Relaxed structures: Ba2MgAgAl4

A uniaxial stress strained Ba2MgAgAl4 along [010]. Positive strain is tensile. Indices refer to the conventional cell of the ordered crystal (C2/m). On the hexagonal axes of the simpler crystal in which Mg and Ag aren't told apart, [010] is of the type <11-20>. The atoms and the rest of the lattice relaxed, so that the only stress is the imposed one.

Ba2MgAgAl4 (C2/m), relaxed in PBEsol (doubtful: the k-mesh, or the interpolation on it, may be too coarse):
{"group": "C2/m", "cell": {"a": 12.508, "b": 4.489, "c": 8.049, "beta": 104.21}, "sites": [["Ag", "2b", 0, 0.5, 0], ["Al", "4i", 0.0446, 0, 0.8567], ["Al", "4i", 0.0639, 0.5, 0.3367], ["Ba", "4i", 0.2416, 0.5, 0.754], ["Mg", "2c", 0, 0, 0.5]]}

Ba2MgAgAl4 (C2/m), -1.6% uniaxial strain along [010], relaxed in r2SCAN (doubtful: the k-mesh, or the interpolation on it, may be too coarse):
{"group": "C2/m", "cell": {"a": 12.875, "b": 4.465, "c": 8.118, "beta": 103.95}, "sites": [["Ag", "2b", 0, 0.5, 0], ["Al", "4i", 0.0433, 0, 0.8547], ["Al", "4i", 0.06, 0.5, 0.3359], ["Ba", "4i", 0.2429, 0.5, 0.7526], ["Mg", "2c", 0, 0, 0.5]]}

Ba2MgAgAl4 (C2/m), -1.6% uniaxial strain along [010], relaxed in PBEsol (doubtful: the k-mesh, or the interpolation on it, may be too coarse):
{"group": "C2/m", "cell": {"a": 12.588, "b": 4.416, "c": 8.107, "beta": 104.92}, "sites": [["Ag", "2b", 0, 0.5, 0], ["Al", "4i", 0.0447, 0, 0.8569], ["Al", "4i", 0.0652, 0.5, 0.3354], ["Ba", "4i", 0.2412, 0.5, 0.7539], ["Mg", "2c", 0, 0, 0.5]]}

Ba2MgAgAl4 (C2/m), -1.6% uniaxial strain along [010], relaxed in HSE06 (doubtful: the k-mesh, or the interpolation on it, may be too coarse):
{"group": "C2/m", "cell": {"a": 12.833, "b": 4.489, "c": 8.132, "beta": 103.91}, "sites": [["Ag", "2b", 0, 0.5, 0], ["Al", "4i", 0.0442, 0, 0.856], ["Al", "4i", 0.0615, 0.5, 0.3378], ["Ba", "4i", 0.2422, 0.5, 0.7506], ["Mg", "2c", 0, 0, 0.5]]}

Ba2MgAgAl4 (C2/m), -0.8% uniaxial strain along [010], relaxed in r2SCAN (doubtful: the k-mesh, or the interpolation on it, may be too coarse):
{"group": "C2/m", "cell": {"a": 12.844, "b": 4.501, "c": 8.092, "beta": 103.63}, "sites": [["Ag", "2b", 0, 0.5, 0], ["Al", "4i", 0.0433, 0, 0.8549], ["Al", "4i", 0.0596, 0.5, 0.3366], ["Ba", "4i", 0.2431, 0.5, 0.7526], ["Mg", "2c", 0, 0, 0.5]]}

Ba2MgAgAl4 (C2/m), -0.8% uniaxial strain along [010], relaxed in PBEsol (doubtful: the k-mesh, or the interpolation on it, may be too coarse):
{"group": "C2/m", "cell": {"a": 12.545, "b": 4.452, "c": 8.08, "beta": 104.57}, "sites": [["Ag", "2b", 0, 0.5, 0], ["Al", "4i", 0.0446, 0, 0.8567], ["Al", "4i", 0.0645, 0.5, 0.336], ["Ba", "4i", 0.2414, 0.5, 0.7539], ["Mg", "2c", 0, 0, 0.5]]}

Ba2MgAgAl4 (C2/m), -0.8% uniaxial strain along [010], relaxed in HSE06 (doubtful: the k-mesh, or the interpolation on it, may be too coarse):
{"group": "C2/m", "cell": {"a": 12.791, "b": 4.525, "c": 8.107, "beta": 103.58}, "sites": [["Ag", "2b", 0, 0.5, 0], ["Al", "4i", 0.044, 0, 0.8562], ["Al", "4i", 0.0611, 0.5, 0.3389], ["Ba", "4i", 0.2423, 0.5, 0.7508], ["Mg", "2c", 0, 0, 0.5]]}

Ba2MgAgAl4 (C2/m), +0.8% uniaxial strain along [010], relaxed in r2SCAN (doubtful: the k-mesh, or the interpolation on it, may be too coarse):
{"group": "C2/m", "cell": {"a": 12.782, "b": 4.574, "c": 8.039, "beta": 102.98}, "sites": [["Ag", "2b", 0, 0.5, 0], ["Al", "4i", 0.0437, 0, 0.8555], ["Al", "4i", 0.0588, 0.5, 0.3381], ["Ba", "4i", 0.2434, 0.5, 0.7529], ["Mg", "2c", 0, 0, 0.5]]}

Ba2MgAgAl4 (C2/m), +0.8% uniaxial strain along [010], relaxed in PBEsol (doubtful: the k-mesh, or the interpolation on it, may be too coarse):
{"group": "C2/m", "cell": {"a": 12.475, "b": 4.524, "c": 8.022, "beta": 103.86}, "sites": [["Ag", "2b", 0, 0.5, 0], ["Al", "4i", 0.0447, 0, 0.8568], ["Al", "4i", 0.0634, 0.5, 0.3373], ["Ba", "4i", 0.2418, 0.5, 0.7541], ["Mg", "2c", 0, 0, 0.5]]}

Ba2MgAgAl4 (C2/m), +0.8% uniaxial strain along [010], relaxed in HSE06 (doubtful: the k-mesh, or the interpolation on it, may be too coarse):
{"group": "C2/m", "cell": {"a": 12.714, "b": 4.598, "c": 8.06, "beta": 102.97}, "sites": [["Ag", "2b", 0, 0.5, 0], ["Al", "4i", 0.0438, 0, 0.8562], ["Al", "4i", 0.0605, 0.5, 0.3404], ["Ba", "4i", 0.2426, 0.5, 0.7511], ["Mg", "2c", 0, 0, 0.5]]}

Ba2MgAgAl4 (C2/m), +1.6% uniaxial strain along [010], relaxed in r2SCAN (doubtful: the k-mesh, or the interpolation on it, may be too coarse):
{"group": "C2/m", "cell": {"a": 12.745, "b": 4.61, "c": 8.013, "beta": 102.65}, "sites": [["Ag", "2b", 0, 0.5, 0], ["Al", "4i", 0.0438, 0, 0.8557], ["Al", "4i", 0.0582, 0.5, 0.3391], ["Ba", "4i", 0.2437, 0.5, 0.7531], ["Mg", "2c", 0, 0, 0.5]]}

Ba2MgAgAl4 (C2/m), +1.6% uniaxial strain along [010], relaxed in PBEsol (doubtful: the k-mesh, or the interpolation on it, may be too coarse):
{"group": "C2/m", "cell": {"a": 12.442, "b": 4.56, "c": 7.994, "beta": 103.51}, "sites": [["Ag", "2b", 0, 0.5, 0], ["Al", "4i", 0.0449, 0, 0.857], ["Al", "4i", 0.0629, 0.5, 0.3379], ["Ba", "4i", 0.2421, 0.5, 0.7542], ["Mg", "2c", 0, 0, 0.5]]}

Ba2MgAgAl4 (C2/m), +1.6% uniaxial strain along [010], relaxed in HSE06 (doubtful: the k-mesh, or the interpolation on it, may be too coarse):
{"group": "C2/m", "cell": {"a": 12.675, "b": 4.635, "c": 8.038, "beta": 102.69}, "sites": [["Ag", "2b", 0, 0.5, 0], ["Al", "4i", 0.0437, 0, 0.8561], ["Al", "4i", 0.06, 0.5, 0.341], ["Ba", "4i", 0.2428, 0.5, 0.7512], ["Mg", "2c", 0, 0, 0.5]]}

Ba2MgAgAl4 (C2/m), +1.6% uniaxial strain along [010], other dimensions held, relaxed in r2SCAN (doubtful: the k-mesh, or the interpolation on it, may be too coarse):
{"group": "C2/m", "cell": {"a": 12.812, "b": 4.61, "c": 8.063, "beta": 103.29}, "sites": [["Ag", "2b", 0, 0.5, 0], ["Al", "4i", 0.0434, 0, 0.856], ["Al", "4i", 0.0587, 0.5, 0.3383], ["Ba", "4i", 0.2433, 0.5, 0.7528], ["Mg", "2c", 0, 0, 0.5]]}

Ba2MgAgAl4 (C2/m), +1.6% uniaxial strain along [010], other dimensions held, relaxed in PBEsol (doubtful: the k-mesh, or the interpolation on it, may be too coarse):
{"group": "C2/m", "cell": {"a": 12.509, "b": 4.56, "c": 8.05, "beta": 104.21}, "sites": [["Ag", "2b", 0, 0.5, 0], ["Al", "4i", 0.0443, 0, 0.8572], ["Al", "4i", 0.0634, 0.5, 0.3372], ["Ba", "4i", 0.2415, 0.5, 0.754], ["Mg", "2c", 0, 0, 0.5]]}

Ba2MgAgAl4 (C2/m), +1.6% uniaxial strain along [010], other dimensions held, relaxed in HSE06 (doubtful: the k-mesh, or the interpolation on it, may be too coarse):
{"group": "C2/m", "cell": {"a": 12.748, "b": 4.635, "c": 8.091, "beta": 103.33}, "sites": [["Ag", "2b", 0, 0.5, 0], ["Al", "4i", 0.0436, 0, 0.8567], ["Al", "4i", 0.0603, 0.5, 0.3404], ["Ba", "4i", 0.2425, 0.5, 0.7509], ["Mg", "2c", 0, 0, 0.5]]}
